Computed properties of BaFeAsCl (Cm)

This crystal was modelled from BaMnAsCl (R3m; itself made from MnSe by substitution) by replacing Mn by Fe.

PBEsol: plane-wave DFT (Quantum ESPRESSO), gave the structure

Computing times, on virtual CPUs of a shared server
Method | k-points | One run
PBEsol (Quantum ESPRESSO) | 9×6×5 | 5.7 min on 16 CPUs
One run is the wall time to compute the 8-atom cell from scratch, at fixed geometry with those k-points, plus any analysis of its bands, orbitals and charges, which differs between methods.

The density of states is a broadened average over interpolated bands, and can be 20% or more from the value at the Fermi level itself. Bulk BaFeAsCl was computed with one antiparallel order, which can lower its symmetry. At its relaxed geometry under PBEsol, the parallel order ends about 185 meV per magnetic atom higher, and no other order was tried.

The crystal is monoclinic (Cm). Its 8-atom cell in POSCAR format:
BaFeAsCl
1.0
-4.21 0 0
0 0.0936 -6.9347
0 -7.1099 0.0592
Cl Fe As Ba
2 2 2 2
Direct
0.5 0.7437 0.872
0 0.7437 0.372
0.5 0.3998 0.8791
0 0.3998 0.3791
0 0.3349 0.7104
0.5 0.3349 0.2104
0 0.0216 0.0385
0.5 0.0217 0.5385

Property | PBEsol
Formation energy (eV/atom) | −0.863
Volume per atom (Å³) | 25.94
Density of states within 0.4 eV of E_F (states/eV per atom) | 0.72

It has no band gap in PBEsol, and the states at the Fermi level are mainly Fe d.

The machine-learned potential PET-OMat-S relaxes the crystal into a higher symmetry, or very nearly so.